Relaxed structures: FePt4Zn

Films of FePt4Zn with (110) faces were cut to different thicknesses. Each has the bulk's composition, and bare surfaces. The in-plane lattice was held at the bulk's, and all atoms relaxed.

FePt4Zn (P4/mmm), spin-polarized, relaxed in PBEsol:
{"group": "P4/mmm", "cell": {"a": 2.738, "c": 11.302}, "sites": [["Fe", "1a", 0, 0, 0], ["Pt", "2g", 0, 0, 0.3398], ["Pt", "2h", 0.5, 0.5, 0.157], ["Zn", "1d", 0.5, 0.5, 0.5]]}

The (110) surface of FePt4Zn (P4/mmm), 3.9 Å film, spin-polarized, relaxed in PBEsol:
12
Lattice="11.3017 0 0 0 3.8724 0 0 0 14.9362" pbc="T T F"
Zn 5.651 0 6.289
Pt 3.943 1.936 6.547
Pt 7.359 1.936 6.547
Pt 1.879 0 6.571
Pt 9.423 0 6.571
Fe 0 1.936 6.668
Fe 0 0 8.268
Pt 3.943 0 8.389
Pt 7.359 0 8.389
Pt 1.879 1.936 8.365
Pt 9.423 1.936 8.365
Zn 5.651 1.936 8.647

The (110) surface of FePt4Zn (P4/mmm), 5.8 Å film, spin-polarized, relaxed in PBEsol:
18
Lattice="11.3017 0 0 0 3.8724 0 0 0 16.8723" pbc="T T F"
Zn 5.651 0 6.334
Pt 3.844 1.936 6.54
Pt 7.458 1.936 6.54
Pt 1.815 0 6.587
Pt 9.487 0 6.587
Fe 0 1.936 6.592
Fe 0 0 8.436
Pt 3.918 0 8.436
Pt 7.384 0 8.436
Pt 1.787 1.936 8.436
Zn 5.651 1.936 8.436
Pt 9.515 1.936 8.436
Pt 1.815 0 10.286
Pt 9.487 0 10.286
Fe 0 1.936 10.28
Pt 3.844 1.936 10.332
Pt 7.458 1.936 10.332
Zn 5.651 0 10.539

The (110) surface of FePt4Zn (P4/mmm), 7.7 Å film, spin-polarized, relaxed in PBEsol:
24
Lattice="11.3017 0 0 0 3.8724 0 0 0 18.8085" pbc="T T F"
Zn 5.651 0 6.323
Pt 3.841 1.936 6.53
Pt 7.461 1.936 6.53
Pt 1.797 0 6.584
Pt 9.505 0 6.584
Fe 0 1.936 6.637
Pt 3.893 0 8.427
Pt 7.409 0 8.427
Pt 1.79 1.936 8.45
Zn 5.651 1.936 8.397
Pt 9.511 1.936 8.45
Fe 0 0 8.454
Pt 1.79 0 10.359
Zn 5.651 0 10.411
Pt 9.511 0 10.359
Fe 0 1.936 10.354
Pt 3.893 1.936 10.382
Pt 7.409 1.936 10.382
Fe 0 0 12.171
Pt 1.797 1.936 12.225
Pt 9.505 1.936 12.225
Pt 3.841 0 12.279
Pt 7.461 0 12.279
Zn 5.651 1.936 12.485
